Nb7V (P2/m)

The starting structure is that of Nb (Im-3m), with 1/8 of the Nb replaced by V in one ordered arrangement.

We optimised the atoms and lattice with plane-wave PBEsol in VASP, keeping the symmetry. For comparison we relaxed it with the machine-learned potential PET-OMAD-S.

Computing times, on virtual CPUs of a shared server
Method | k-points | One run
PBEsol (VASP) | 14×4×7 | 3.2 min on 12 CPUs
PET-OMAD-S | n/a | under 1 s on 1 CPU
One run is the wall time to compute the 8-atom cell from scratch, at fixed geometry with those k-points, plus any analysis of its bands, orbitals and charges, which differs between methods.

The density of states is a broadened average over interpolated bands, and can be 20% or more from the value at the Fermi level itself. The k-mesh alone can make changes of about 3% in the density of states, so its trend here is hardly resolved.

The crystal is monoclinic, P2/m (No. 10), with a = 2.828 Å, b = 9.096 Å, c = 5.356 Å, β = 100.0°. Its sites are V 1c (0, 0, 1/2); Nb 4o (0.253, 0.242, 0.254), 1d (1/2, 0, 0), 1f (0, 1/2, 1/2), 1e (1/2, 1/2, 0).

Property | PBEsol | PET-OMAD-S
Formation energy (eV/atom) | 0.025 | 0.029
Volume per atom (Å³) | 16.96 | 17.01
Bulk modulus (GPa) | n/a | 149
Density of states at E_F (states/eV per atom) | 1.49 | n/a

It has no band gap in PBEsol, and the states at the Fermi level are mainly Nb d.

At 0 K, PET-OMAD-S finds no imaginary vibration in a supercell of 64 atoms. In PBEsol it is unstable against its elements.